Computed properties of InGeO3 (P-31m)

The starting structure is a calculated one from the Alexandria database (agm002363920).

VASP relaxed the cell in HSE06, with PBE PAW potentials (O, Ge_d, In_d), a 520 eV cutoff, Gaussian smearing of 0.02 eV, 25% exact exchange screened at 0.2 1/Å, Pulay mixing, and energies, forces and stresses corrected to twice the k-points along each axis by r2SCAN's change. That geometry also served for r2SCAN-L (VASP). A copy was also relaxed with r2SCAN (VASP) and the machine-learned potential SevenNet-0.

Computing times, on virtual CPUs of a shared Intel Xeon server
Method | k-points | One run
HSE06 (VASP) | 3×3×2 | 4.1 min on 6 CPUs
r2SCAN (VASP) | 5×5×4 | 2.5 min on 1 CPU
r2SCAN-L (VASP) | 5×5×4 | 2.6 min on 1 CPU
SevenNet-0 | n/a | under 1 s on 1 CPU
One run is the wall time to compute the 10-atom cell from scratch, at fixed geometry with those k-points, plus any analysis of its bands, orbitals and charges, which differs between methods. Semilocal runs correct the energies, forces and stresses of HSE06 (VASP) for a coarse k-mesh, and a single run's time leaves them out.

r2SCAN-L is an orbital-free form of r2SCAN, which takes the density's Laplacian in place of the kinetic energy density. r2SCAN-L typically makes a semiconductor's gap 0.8 eV too narrow. The HSE06 k-mesh is coarse, which can put its gap about 0.1 eV off.

Trigonal, P-31m (No. 162), with a = 5.317 Å, c = 5.961 Å
O 6k (0, 0.3158, 0.196)
Ge 2e (0, 0, 0.296)
In 2c (1/3, 2/3, 0)

In has 6 O at 2.16 Å; Ge has 3 O at 1.78 Å.

Property | Method and value
Band gap (eV) | HSE06 gives 2.75, r2SCAN gives 1.88, r2SCAN-L gives 1.63
Formation energy (eV/atom) | HSE06 gives −1.576, r2SCAN gives −1.696, SevenNet-0 gives −1.489
Volume per atom (Å³) | HSE06 gives 14.60, r2SCAN gives 14.65, SevenNet-0 gives 15.34
Bulk modulus (GPa) | SevenNet-0 gives 82
Harmonic-mean electron mass (m_e) | r2SCAN gives 0.250, r2SCAN-L gives 0.246
Harmonic-mean hole mass (m_e) | r2SCAN gives 0.85, r2SCAN-L gives 0.91
Shear modulus (GPa) | SevenNet-0 gives 30

In HSE06 the gap is indirect; the conduction edge is mainly In s, Ge s and O s. PBEsol in the program VASP disagrees on the bulk modulus, giving 107 GPa.

At 0 K, PBEsol in the program VASP finds no imaginary vibration at the zone centre.